Relaxed structures: PtNiCuAl2

One point defect at a time was put into PtNiCuAl2: Al vacancy (next to 3 Al, 3 Cu, 2 Ni and 3 Pt); Cu vacancy; Pt vacancy. The perfect cell has 30 atoms. Its lattice was held, and the atoms relaxed.

A neutral Al vacancy (next to 3 Al, 3 Cu, 2 Ni and 3 Pt) in PtNiCuAl2 (P3m1), 30-atom cell, relaxed in PBEsol (VASP):
{"group": "P31m", "cell": {"a": 7.028, "c": 10.019}, "sites": [["Al", "1a", 0, 0, 0.3159], ["Al", "2b", "1/3", "2/3", 0.3224], ["Al", "2b", "1/3", "2/3", 0.8223], ["Al", "3c", 0, 0.3188, 0.6693], ["Al", "3c", 0, 0.3338, 0.1658], ["Cu", "3c", 0, 0.664, 0.5271], ["Cu", "3c", 0, 0.665, 0.0201], ["Ni", "1a", 0, 0, 0.0687], ["Ni", "1a", 0, 0, 0.5616], ["Ni", "2b", "1/3", "2/3", 0.0779], ["Ni", "2b", "1/3", "2/3", 0.5775], ["Pt", "3c", 0, 0.3305, 0.9138], ["Pt", "3c", 0, 0.3322, 0.4149]]}

A neutral Cu vacancy in PtNiCuAl2 (P3m1), 30-atom cell, relaxed in PBEsol (VASP):
{"group": "P31m", "cell": {"a": 7.028, "c": 10.019}, "sites": [["Al", "3c", 0, 0.3253, 0.3206], ["Al", "3c", 0, 0.3512, 0.8231], ["Al", "3c", 0, 0.6498, 0.1647], ["Al", "3c", 0, 0.6765, 0.6663], ["Cu", "1a", 0, 0, 0.5182], ["Cu", "2b", "1/3", "2/3", 0.0189], ["Cu", "2b", "1/3", "2/3", 0.5268], ["Ni", "3c", 0, 0.3167, 0.0754], ["Ni", "3c", 0, 0.3355, 0.5771], ["Pt", "3c", 0, 0.6619, 0.4134], ["Pt", "3c", 0, 0.6858, 0.9149]]}

A neutral Pt vacancy in PtNiCuAl2 (P3m1), 30-atom cell, relaxed in PBEsol (VASP):
{"group": "P31m", "cell": {"a": 7.028, "c": 10.019}, "sites": [["Al", "1a", 0, 0, 0.148], ["Al", "1a", 0, 0, 0.6627], ["Al", "2b", "1/3", "2/3", 0.17], ["Al", "2b", "1/3", "2/3", 0.6704], ["Al", "3c", 0, 0.6678, 0.3229], ["Al", "3c", 0, 0.6698, 0.8283], ["Cu", "3c", 0, 0.3027, 0.0014], ["Cu", "3c", 0, 0.334, 0.5236], ["Ni", "3c", 0, 0.6504, 0.0769], ["Ni", "3c", 0, 0.6694, 0.5847], ["Pt", "1a", 0, 0, 0.4075], ["Pt", "2b", "1/3", "2/3", 0.4179], ["Pt", "2b", "1/3", "2/3", 0.9191]]}
